Computed properties of SrCoSb (P63/mmc)

SrCoSb was built from SrPdSb (P63/mmc) by replacing Pd by Co.

How was it computed?
Structure relaxed by PBEsol in our DFT code. Relaxed separately: the hybrid HSE06 (our DFT code), the machine-learned potential SevenNet-0 and r2SCAN (our DFT code).

Computing times, on virtual CPUs of a shared Intel Xeon server
Method | k-points | One run
PBEsol (our DFT code) | 9×9×4 | 2.8 min on 1 CPU
r2SCAN (our DFT code) | 9×9×4 | 1.8 min on 1 CPU
OFR2 (VASP) | 9×9×4 | not given
HSE06 (our DFT code) | 7×7×3 | 1.7 min on 2 CPUs
SevenNet-0 | n/a | under 1 s on 1 CPU
PBEsol+DMFT (w2dynamics) | 10×10×4 | not given
One run is the wall time to compute the 6-atom cell from scratch, at fixed geometry with those k-points, plus any analysis of its bands, orbitals and charges, which differs between methods. DMFT's k-points and times are for primitive cells, which can have fewer atoms, and one run covers its bands and all the iterations of its loop.

The properties listed below are for a state with no moment on Co. Bulk SrCoSb was computed without spin, since parallel spins gain little or nothing in it. At its relaxed geometry under PBEsol, an antiparallel start keeps its moments and ends about 10 meV per magnetic atom lower, which may be the k-mesh's error, so whether it is magnetic is left open. HSE06 tends to make a metal's bands too wide and its moments too large, so a GGA is often nearer to measurement. The density of states is a broadened average over interpolated bands, and can be 20% or more from the value at the Fermi level itself. A review of the runs doubts the shear modulus, bulk modulus, volume per atom, density of states, formation energy and highest phonon at Γ from r2SCAN (our DFT code) and HSE06 (our DFT code), as the run may have ended in a false, metastable or unconverged electronic or spin state.

Where are the atoms?
Hexagonal, P63/mmc (No. 194), with a = 4.269 Å, c = 9.235 Å
Sr 2a (0, 0, 0)
Co 2c (1/3, 2/3, 1/4)
Sb 2d (2/3, 1/3, 1/4)

What does the calculation predict?
Formation energy (eV/atom): PBEsol gives −0.361, HSE06 gives −0.126, SevenNet-0 gives −0.390, r2SCAN gives −0.341
Volume per atom (Å³): PBEsol gives 24.29, HSE06 gives 24.71, SevenNet-0 gives 25.94, r2SCAN gives 25.12
Bulk modulus (GPa): PBEsol gives 64, HSE06 gives 65, SevenNet-0 gives 50, r2SCAN gives 63
Density of states at E_F (states/eV per atom): PBEsol gives 1.10, HSE06 gives 0.73, r2SCAN gives 1.10
Shear modulus (GPa): PBEsol gives 27, HSE06 gives 26, SevenNet-0 gives 21, r2SCAN gives 28
Debye temperature from elasticity (K): PBEsol gives 243, HSE06 gives 239, SevenNet-0 gives 215, r2SCAN gives 249
Highest phonon at Γ (cm⁻¹): PBEsol gives 250, SevenNet-0 gives 195, r2SCAN gives 242

It has no band gap in PBEsol, and the states at the Fermi level are mainly Co d. It has none in HSE06 either. Dynamical mean-field theory (PBEsol+DMFT in w2dynamics; U = 7.3 eV and J = 0.88 eV on Co d; a static U of 2 eV on Sb p) describes the paramagnet at 600 K. Such results depend on U and J, and some true Mott insulators stay metals. The paramagnet is a metal whose quasiparticles are damped, so its mass enhancement is rough. It has a mass enhancement of 6.9 and unscreened d moments of up to 1.3 μB.

What is known of its stability?
At 0 K, PBEsol finds no imaginary vibration at the zone centre.